TiCu2 (Cmmm)

TiCu2 was modelled from TiAl2 (Cmmm) by replacing Al by Cu.

How was it computed?
PBEsol: plane-wave DFT (GPAW), gave the structure

Computing times, on virtual CPUs of a shared AMD EPYC server
Method | k-points | One run
PBEsol (GPAW) | 9×9×9 | 2.2 min on 8 CPUs
r2SCAN (VASP) | 9×9×9 | not given
One run is the wall time to compute the 6-atom cell from scratch, at fixed geometry with those k-points, plus any analysis of its bands, orbitals and charges, which differs between methods.

The cell's proportions changed by 67% as it relaxed. A machine-learned potential finds that this structure, once disturbed, distorts and gains at least 29 meV per atom. The density of states is a broadened average over interpolated bands, and can be 20% or more from the value at the Fermi level itself.

Where are the atoms?
The crystal is orthorhombic (Cmmm). Its primitive cell in POSCAR format:
TiCu2
1.0
2.1922 -6.6772 0
2.1922 6.6772 0
0 0 2.6794
Cu Ti
4 2
Direct
0 0 0
0.5 0.5 0.5
0.8487 0.1513 0.5
0.1513 0.8487 0.5
0.6731 0.3269 0
0.3269 0.6731 0

What does the calculation predict?
Property | PBEsol
Formation energy (eV/atom) | 0.011
Volume per atom (Å³) | 13.07
Density of states at E_F (states/eV per atom) | 0.89

It has no band gap in PBEsol, and the states at the Fermi level are mainly Ti d and Cu d. The machine-learned potential SevenNet-0 has no result, as it relaxes the crystal to another structure. The force field EAM has no result, as it relaxes the crystal to another structure.